Monoclinic Ba3SrCu2Si4O14 from first principles

Ba3SrCu2Si4O14 was modelled from Ba2CuSi2O7 (P-421m) by replacing 25% of the Ba by Sr in an ordered pattern.

Method
HSE06: hybrid DFT, gave the structure
r2SCAN: meta-GGA DFT, relaxed for itself

Computing times, on virtual CPUs of a shared AMD EPYC server
Method | k-points | One run
HSE06 | 2×2×3 | 2.6 min on 2 CPUs
r2SCAN | 3×3×4 | 2.7 min on 2 CPUs
r2SCAN0 | 2×2×3 | 4.4 min on 2 CPUs
One run is the wall time to compute the 24-atom cell from scratch, at fixed geometry with those k-points, plus any analysis of its bands, orbitals and charges, which differs between methods. Semilocal runs correct the energies, forces and stresses of HSE06 and r2SCAN0 for a coarse k-mesh, and a single run's time leaves them out.

The HSE06 k-mesh is coarse, which can put its gap about 0.1 eV off. Bulk Ba3SrCu2Si4O14 was computed with parallel spins. At its relaxed geometry under PBEsol, one antiparallel start ends within 15 meV per magnetic atom, so the true order is left open. That test may not hold for HSE06, which finds much larger moments.

Structure
Monoclinic, Cm (No. 8), with a = 11.632 Å, b = 11.768 Å, c = 5.238 Å, β = 90.3°
O 2a (0.4922, 0, 0.857), 2a (0.0050, 0, 0.127), 2a (0.1466, 0, 0.726), 4b (0.4903, 0.1301, 0.277), 2a (0.8679, 0, 0.719), 4b (0.1092, 0.3108, 0.852), 4b (0.1974, 0.1113, 0.170), 4b (0.3839, 0.1917, 0.831), 4b (0.3119, 0.3885, 0.157)
Si 2a (0.1422, 0, 0.031), 4b (0.4937, 0.1328, 0.971), 2a (0.8687, 0, 0.025)
Cu 4b (0.2500, 0.2503, 0.003)
Sr 2a (0.3332, 0, 0.487)
Ba 4b (0.0028, 0.1678, 0.508), 2a (0.6657, 0, 0.488)

Properties
Method | Band gap (eV) | Formation energy (eV/atom) | Spin moment per atom (μB) | Volume per atom (Å³)
HSE06 | 3.58 | −2.706 | 0.08 | 14.94
r2SCAN | 1.23 | −2.810 | 0.08 | 14.89

r2SCAN0 typically makes a semiconductor's gap 0.7 eV too wide. The hybrid r2SCAN0 in a DFT program disagrees on the band gap, giving 5.28 eV. PBEsol+DMFT in the program w2dynamics has no result, as its Monte Carlo chains kept copper's hole in too low an orbital.

Stability
At 0 K, PBEsol in a DFT program finds no imaginary vibration at the zone centre.